Relaxed structures: Al2Ga2PSb3

One point defect at a time was put into Al2Ga2PSb3: Ga-on-Al antisite (next to 2 P and 2 Sb); P interstitial; Li interstitial. The perfect cell has 32 atoms. Its lattice was held, and the atoms relaxed.

A neutral Ga-on-Al antisite (next to 2 P and 2 Sb) in Al2Ga2PSb3 (Amm2), 32-atom cell, relaxed in PBEsol (VASP):
{"group": "Imm2", "cell": {"a": 8.45, "b": 16.891, "c": 11.938}, "sites": [["Al", "2a", 0, 0, 0.9984], ["Al", "2b", 0, 0.5, 0.5157], ["Al", "2b", 0, 0.5, 0.9997], ["Al", "4d", 0, 0.2498, 0.5157], ["Al", "4d", 0, 0.25, 0.9983], ["Ga", "2a", 0, 0, 0.5128], ["Ga", "8e", 0.2342, 0.1249, 0.743], ["Ga", "8e", 0.2349, 0.3749, 0.7433], ["P", "4d", 0, 0.1246, 0.6254], ["P", "4d", 0, 0.375, 0.626], ["Sb", "4c", 0.2474, 0.5, 0.374], ["Sb", "4c", 0.2484, 0, 0.3741], ["Sb", "4d", 0, 0.125, 0.1261], ["Sb", "4d", 0, 0.3747, 0.1267], ["Sb", "8e", 0.2474, 0.2501, 0.3739]]}

A neutral P interstitial in Al2Ga2PSb3 (Amm2), 32-atom cell, spin-polarized, relaxed in PBEsol (VASP):
33
Lattice="0 -8.4498 0 8.4457 -4.2249 5.9688 -8.4457 4.2249 5.9688" pbc="T T T"
P 0.004 -4.225 1.554
Sb -0.007 0 1.556
Ga -4.217 -6.234 2.981
Ga 0.005 -6.215 2.951
Ga -4.217 -2.216 2.981
Ga 0.005 -2.234 2.951
Sb 2.2 -6.291 4.41
Sb 2.2 -2.158 4.41
Sb -2.1 -6.366 4.514
Sb -6.361 -2.104 4.495
Sb -2.1 -2.084 4.514
Sb -6.361 2.104 4.495
Sb 6.224 -10.502 4.569
Sb 6.224 -6.398 4.569
Al 2.723 -8.45 5.927
P 0.421 -8.45 5.994
Al -6.351 -4.225 5.995
Al -2.137 -4.225 5.975
Al 2.118 -4.225 6.015
Al 6.331 -4.225 5.995
Al -6.423 0 6.158
Al -2.262 0 6.173
Al 6.368 -8.45 6.272
P -4.331 0 7.375
Sb -4.231 -4.225 7.504
Sb -0.028 -4.225 7.504
Sb 4.227 -4.225 7.529
P 4.382 -8.45 7.618
P -0.588 0 7.897
Ga -4.201 -1.918 8.794
Ga -4.201 1.918 8.794
Ga -0.104 -6.378 9.032
Ga -0.104 -2.071 9.032

A neutral Li interstitial in Al2Ga2PSb3 (Amm2), 32-atom cell, relaxed in PBEsol (VASP):
{"group": "Imm2", "cell": {"a": 8.45, "b": 16.891, "c": 11.938}, "sites": [["Al", "4d", 0, 0.1257, 0.9981], ["Al", "4d", 0, 0.1302, 0.5231], ["Al", "4d", 0, 0.3754, 0.5136], ["Al", "4d", 0, 0.3762, 0.9992], ["Ga", "4c", 0.2288, 0.5, 0.7394], ["Ga", "4c", 0.2329, 0, 0.742], ["Ga", "8e", 0.2365, 0.2503, 0.7433], ["Li", "2a", 0, 0, 0.3695], ["P", "2a", 0, 0, 0.6221], ["P", "2b", 0, 0.5, 0.6213], ["P", "4d", 0, 0.2541, 0.6283], ["Sb", "2a", 0, 0, 0.1256], ["Sb", "2b", 0, 0.5, 0.1279], ["Sb", "4d", 0, 0.2504, 0.1256], ["Sb", "8e", 0.2453, 0.1252, 0.3755], ["Sb", "8e", 0.2479, 0.3751, 0.3731]]}
